Relaxed structures: Cs4TlI4Cl

A uniaxial stress strained Cs4TlI4Cl along [100]. Positive strain is tensile. Indices refer to the conventional cell of the ordered crystal (I4). The atoms and the rest of the lattice relaxed, so that the only stress is the imposed one.

Cs4TlI4Cl (I4), relaxed in HSE06 (our DFT code):
{"group": "I4", "cell": {"a": 11.834, "c": 7.776}, "sites": [["Cl", "2a", 0, 0, 0.0683], ["Cs", "8c", 0.0905, 0.2825, 0.0023], ["I", "8c", 0.0897, 0.2879, 0.5012], ["Tl", "2a", 0, 0, 0.4551]]}

Cs4TlI4Cl (I4), relaxed in LDA (CP2K):
{"group": "I4", "cell": {"a": 11.335, "c": 7.432}, "sites": [["Cl", "2a", 0, 0, 0.0691], ["Cs", "8c", 0.0903, 0.2806, 0.001], ["I", "8c", 0.0876, 0.2878, 0.5002], ["Tl", "2a", 0, 0, 0.4637]]}

Cs4TlI4Cl (I4), -1.6% uniaxial strain along [100], relaxed in HSE06 (our DFT code):
{"group": "C2", "cell": {"a": 16.541, "b": 7.786, "c": 11.645, "beta": 133.93}, "sites": [["Cl", "2a", 0, 0.9317, 0], ["Cs", "4c", 0.0904, 0.998, 0.3727], ["Cs", "4c", 0.2177, 0.4976, 0.8082], ["I", "4c", 0.0898, 0.4988, 0.3781], ["I", "4c", 0.2124, 0.9987, 0.8014], ["Tl", "2a", 0, 0.5447, 0]]}

Cs4TlI4Cl (I4), -1.6% uniaxial strain along [100], relaxed in PBEsol (our DFT code):
{"group": "C2", "cell": {"a": 16.11, "b": 7.602, "c": 11.358, "beta": 133.78}, "sites": [["Cl", "2a", 0, 0.9291, 0], ["Cs", "4c", 0.09, 0.9988, 0.3716], ["Cs", "4c", 0.2186, 0.4983, 0.8087], ["I", "4c", 0.0887, 0.4998, 0.3763], ["I", "4c", 0.2134, 0.9996, 0.8011], ["Tl", "2a", 0, 0.5407, 0]]}

Cs4TlI4Cl (I4), -1.6% uniaxial strain along [100], relaxed in r2SCAN (our DFT code):
{"group": "C2", "cell": {"a": 16.43, "b": 7.736, "c": 11.585, "beta": 133.77}, "sites": [["Cl", "2a", 0, 0.9263, 0], ["Cs", "4c", 0.0902, 0.9993, 0.3711], ["Cs", "4c", 0.2193, 0.4989, 0.8093], ["I", "4c", 0.0884, 0.5003, 0.3769], ["I", "4c", 0.2124, 0, 0.8002], ["Tl", "2a", 0, 0.5393, 0]]}

Cs4TlI4Cl (I4), -1.6% uniaxial strain along [100], relaxed in LDA (CP2K):
{"group": "C2", "cell": {"a": 15.802, "b": 7.436, "c": 11.155, "beta": 133.65}, "sites": [["Cl", "2a", 0, 0.93, 0], ["Cs", "4c", 0.0903, 0.9996, 0.3708], ["Cs", "4c", 0.2196, 0.499, 0.81], ["I", "4c", 0.0881, 0.5003, 0.3767], ["I", "4c", 0.2125, 0.9998, 0.7993], ["Tl", "2a", 0, 0.5356, 0]]}

Cs4TlI4Cl (I4), -0.8% uniaxial strain along [100], relaxed in HSE06 (our DFT code):
{"group": "C2", "cell": {"a": 16.64, "b": 7.781, "c": 11.74, "beta": 134.48}, "sites": [["Cl", "2a", 0, 0.9317, 0], ["Cs", "4c", 0.0904, 0.9979, 0.3729], ["Cs", "4c", 0.2176, 0.4977, 0.8082], ["I", "4c", 0.0897, 0.4988, 0.3778], ["I", "4c", 0.2122, 0.9987, 0.8016], ["Tl", "2a", 0, 0.5448, 0]]}

Cs4TlI4Cl (I4), -0.8% uniaxial strain along [100], relaxed in PBEsol (our DFT code):
{"group": "C2", "cell": {"a": 16.217, "b": 7.599, "c": 11.45, "beta": 134.4}, "sites": [["Cl", "2a", 0, 0.9294, 0], ["Cs", "4c", 0.0901, 0.9985, 0.3716], ["Cs", "4c", 0.2185, 0.4983, 0.8087], ["I", "4c", 0.0886, 0.4997, 0.3758], ["I", "4c", 0.2133, 0.9996, 0.8013], ["Tl", "2a", 0, 0.5409, 0]]}

Cs4TlI4Cl (I4), -0.8% uniaxial strain along [100], relaxed in r2SCAN (our DFT code):
{"group": "C2", "cell": {"a": 16.541, "b": 7.733, "c": 11.679, "beta": 134.4}, "sites": [["Cl", "2a", 0, 0.9266, 0], ["Cs", "4c", 0.0902, 0.9991, 0.3711], ["Cs", "4c", 0.2192, 0.4989, 0.8093], ["I", "4c", 0.0884, 0.5002, 0.3765], ["I", "4c", 0.2123, 0, 0.8004], ["Tl", "2a", 0, 0.5396, 0]]}

Cs4TlI4Cl (I4), -0.8% uniaxial strain along [100], relaxed in LDA (CP2K):
{"group": "C2", "cell": {"a": 15.917, "b": 7.434, "c": 11.245, "beta": 134.34}, "sites": [["Cl", "2a", 0, 0.9305, 0], ["Cs", "4c", 0.0903, 0.9993, 0.3708], ["Cs", "4c", 0.2195, 0.499, 0.8099], ["I", "4c", 0.0878, 0.5, 0.376], ["I", "4c", 0.2123, 0.9998, 0.7995], ["Tl", "2a", 0, 0.5359, 0]]}

Cs4TlI4Cl (I4), +0.8% uniaxial strain along [100], relaxed in HSE06 (our DFT code):
{"group": "C2", "cell": {"a": 16.723, "b": 7.77, "c": 11.796, "beta": 134.5}, "sites": [["Cl", "2a", 0, 0.9316, 0], ["Cs", "4c", 0.0905, 0.9978, 0.373], ["Cs", "4c", 0.2175, 0.4976, 0.8081], ["I", "4c", 0.09, 0.4989, 0.3779], ["I", "4c", 0.2123, 0.9988, 0.8019], ["Tl", "2a", 0, 0.545, 0]]}

Cs4TlI4Cl (I4), +0.8% uniaxial strain along [100], relaxed in PBEsol (our DFT code):
{"group": "C2", "cell": {"a": 16.289, "b": 7.591, "c": 11.499, "beta": 134.42}, "sites": [["Cl", "2a", 0, 0.9298, 0], ["Cs", "4c", 0.0901, 0.9984, 0.3717], ["Cs", "4c", 0.2184, 0.4982, 0.8085], ["I", "4c", 0.0887, 0.4997, 0.3757], ["I", "4c", 0.2135, 0.9996, 0.8017], ["Tl", "2a", 0, 0.5413, 0]]}

Cs4TlI4Cl (I4), +0.8% uniaxial strain along [100], relaxed in r2SCAN (our DFT code):
{"group": "C2", "cell": {"a": 16.615, "b": 7.726, "c": 11.729, "beta": 134.42}, "sites": [["Cl", "2a", 0, 0.9271, 0], ["Cs", "4c", 0.0902, 0.9989, 0.3712], ["Cs", "4c", 0.2191, 0.4987, 0.8091], ["I", "4c", 0.0886, 0.5001, 0.3765], ["I", "4c", 0.2125, 0, 0.8008], ["Tl", "2a", 0, 0.5401, 0]]}

Cs4TlI4Cl (I4), +0.8% uniaxial strain along [100], relaxed in LDA (CP2K):
{"group": "C2", "cell": {"a": 15.978, "b": 7.429, "c": 11.286, "beta": 134.35}, "sites": [["Cl", "2a", 0, 0.9313, 0], ["Cs", "4c", 0.0902, 0.9991, 0.3709], ["Cs", "4c", 0.2194, 0.4988, 0.8097], ["I", "4c", 0.088, 0.4999, 0.376], ["I", "4c", 0.2126, 0.9997, 0.7999], ["Tl", "2a", 0, 0.5366, 0]]}

Cs4TlI4Cl (I4), +1.6% uniaxial strain along [100], relaxed in HSE06 (our DFT code):
{"group": "C2", "cell": {"a": 16.719, "b": 7.764, "c": 11.761, "beta": 134.02}, "sites": [["Cl", "2a", 0, 0.9315, 0], ["Cs", "4c", 0.0904, 0.9978, 0.373], ["Cs", "4c", 0.2174, 0.4975, 0.808], ["I", "4c", 0.0902, 0.4989, 0.3783], ["I", "4c", 0.2125, 0.9988, 0.802], ["Tl", "2a", 0, 0.5451, 0]]}

Cs4TlI4Cl (I4), +1.6% uniaxial strain along [100], relaxed in PBEsol (our DFT code):
{"group": "C2", "cell": {"a": 16.26, "b": 7.587, "c": 11.457, "beta": 133.85}, "sites": [["Cl", "2a", 0, 0.93, 0], ["Cs", "4c", 0.09, 0.9984, 0.3717], ["Cs", "4c", 0.2184, 0.498, 0.8085], ["I", "4c", 0.089, 0.4997, 0.3761], ["I", "4c", 0.2138, 0.9995, 0.8018], ["Tl", "2a", 0, 0.5415, 0]]}

Cs4TlI4Cl (I4), +1.6% uniaxial strain along [100], relaxed in r2SCAN (our DFT code):
{"group": "C2", "cell": {"a": 16.588, "b": 7.722, "c": 11.687, "beta": 133.86}, "sites": [["Cl", "2a", 0, 0.9272, 0], ["Cs", "4c", 0.0901, 0.999, 0.3713], ["Cs", "4c", 0.219, 0.4986, 0.809], ["I", "4c", 0.0888, 0.5001, 0.3769], ["I", "4c", 0.2127, 0.9999, 0.8009], ["Tl", "2a", 0, 0.5403, 0]]}

Cs4TlI4Cl (I4), +1.6% uniaxial strain along [100], relaxed in LDA (CP2K):
{"group": "C2", "cell": {"a": 15.931, "b": 7.426, "c": 11.239, "beta": 133.71}, "sites": [["Cl", "2a", 0, 0.9317, 0], ["Cs", "4c", 0.0901, 0.9991, 0.3709], ["Cs", "4c", 0.2194, 0.4985, 0.8097], ["I", "4c", 0.0883, 0.4999, 0.3765], ["I", "4c", 0.2129, 0.9995, 0.8], ["Tl", "2a", 0, 0.5368, 0]]}

Cs4TlI4Cl (I4), +1.6% uniaxial strain along [100], other dimensions held, relaxed in HSE06 (our DFT code):
{"group": "C2", "cell": {"a": 16.871, "b": 7.776, "c": 11.834, "beta": 134.55}, "sites": [["Cl", "2a", 0, 0.9312, 0], ["Cs", "4c", 0.0905, 0.9978, 0.3732], ["Cs", "4c", 0.2172, 0.4973, 0.8079], ["I", "4c", 0.0903, 0.499, 0.3782], ["I", "4c", 0.2125, 0.9988, 0.8023], ["Tl", "2a", 0, 0.5458, 0]]}

Cs4TlI4Cl (I4), +1.6% uniaxial strain along [100], other dimensions held, relaxed in PBEsol (our DFT code):
{"group": "C2", "cell": {"a": 16.454, "b": 7.596, "c": 11.542, "beta": 134.55}, "sites": [["Cl", "2a", 0, 0.93, 0], ["Cs", "4c", 0.09, 0.9983, 0.3718], ["Cs", "4c", 0.2183, 0.4978, 0.8085], ["I", "4c", 0.0889, 0.4997, 0.3759], ["I", "4c", 0.2141, 0.9994, 0.8024], ["Tl", "2a", 0, 0.5422, 0]]}

Cs4TlI4Cl (I4), +1.6% uniaxial strain along [100], other dimensions held, relaxed in r2SCAN (our DFT code):
{"group": "C2", "cell": {"a": 16.783, "b": 7.73, "c": 11.773, "beta": 134.55}, "sites": [["Cl", "2a", 0, 0.9273, 0], ["Cs", "4c", 0.09, 0.9989, 0.3713], ["Cs", "4c", 0.2189, 0.4983, 0.8091], ["I", "4c", 0.0889, 0.5001, 0.3767], ["I", "4c", 0.2129, 0.9998, 0.8014], ["Tl", "2a", 0, 0.5412, 0]]}

Cs4TlI4Cl (I4), +1.6% uniaxial strain along [100], other dimensions held, relaxed in LDA (CP2K):
{"group": "C2", "cell": {"a": 16.16, "b": 7.431, "c": 11.336, "beta": 134.55}, "sites": [["Cl", "2a", 0, 0.9323, 0], ["Cs", "4c", 0.0901, 0.999, 0.3711], ["Cs", "4c", 0.2193, 0.4982, 0.8097], ["I", "4c", 0.0882, 0.4999, 0.3761], ["I", "4c", 0.2133, 0.9993, 0.8009], ["Tl", "2a", 0, 0.5378, 0]]}
